Relaxed structures: Y3Ni2CuAl3

The outermost plane of Y on both faces of a (10-10) film of Y3Ni2CuAl3 was replaced by Sc, La or Er. The film has 18 atoms in its cell. They relaxed, at the in-plane lattice that an earlier step gave it.

A (10-10) film of Y3Ni2CuAl3, about 12 Å thick (on the ordered crystal's own axes), relaxed in PBEsol:
18
Lattice="6.8797 0 0 0 3.9225 0 0 0 24.0788" pbc="T T F"
Y 1.954 0 6.685
Ni 0.04 1.961 7.31
Al 4.331 1.961 7.604
Cu 3.426 0 9.081
Y 6.309 0 9.059
Al 1.804 1.961 9.066
Al 4.255 1.961 10.493
Ni 6.858 1.961 11.04
Y 1.982 0 11.549
Y 5.422 0 12.529
Ni 3.418 1.961 13.039
Al 0.815 1.961 13.586
Y 2.869 0 15.02
Cu 6.866 0 14.998
Al 5.244 1.961 15.013
Al 0.891 1.961 16.475
Ni 3.48 1.961 16.769
Y 5.394 0 17.394

A (10-10) film of Y3Ni2CuAl3, about 12 Å thick (on the ordered crystal's own axes), with Sc for the outermost Y, relaxed in PBEsol:
18
Lattice="6.8797 0 0 0 3.9225 0 0 0 23.7008" pbc="T T F"
Sc 1.954 0 6.718
Ni 0.115 1.961 7.114
Al 4.301 1.961 7.43
Cu 3.418 0 8.896
Y 6.295 0 8.857
Al 1.796 1.961 8.899
Al 4.25 1.961 10.3
Ni 6.855 1.961 10.859
Y 1.974 0 11.367
Y 5.414 0 12.334
Ni 3.415 1.961 12.842
Al 0.81 1.961 13.401
Y 2.855 0 14.844
Cu 6.858 0 14.804
Al 5.236 1.961 14.801
Al 0.861 1.961 16.271
Ni 3.555 1.961 16.587
Sc 5.394 0 16.982

A (10-10) film of Y3Ni2CuAl3, about 12 Å thick (on the ordered crystal's own axes), with La for the outermost Y, relaxed in PBEsol:
18
Lattice="6.8797 0 0 0 3.9225 0 0 0 23.7008" pbc="T T F"
La 1.863 0 6.296
Ni 0.038 1.961 7.112
Al 4.335 1.961 7.397
Cu 3.434 0 8.856
Y 6.323 0 8.89
Al 1.822 1.961 8.862
Al 4.275 1.961 10.302
Ni 6.865 1.961 10.855
Y 2.005 0 11.346
Y 5.445 0 12.355
Ni 3.425 1.961 12.846
Al 0.835 1.961 13.399
Y 2.883 0 14.811
Cu 6.874 0 14.844
Al 5.262 1.961 14.839
Al 0.895 1.961 16.304
Ni 3.477 1.961 16.589
La 5.303 0 17.405

A (10-10) film of Y3Ni2CuAl3, about 12 Å thick (on the ordered crystal's own axes), with Er for the outermost Y, spin-polarized, relaxed in PBEsol:
18
Lattice="6.8797 0 0 0 3.9225 0 0 0 23.7008" pbc="T T F"
Er 1.94 0 6.439
Ni 0.017 1.961 7.139
Al 4.352 1.961 7.426
Cu 3.426 0 8.873
Y 6.329 0 8.872
Al 1.807 1.961 8.862
Al 4.258 1.961 10.3
Ni 6.849 1.961 10.861
Y 1.981 0 11.352
Y 5.421 0 12.348
Ni 3.409 1.961 12.84
Al 0.818 1.961 13.4
Y 2.889 0 14.829
Cu 6.866 0 14.828
Al 5.247 1.961 14.839
Al 0.912 1.961 16.275
Ni 3.457 1.961 16.562
Er 5.38 0 17.261
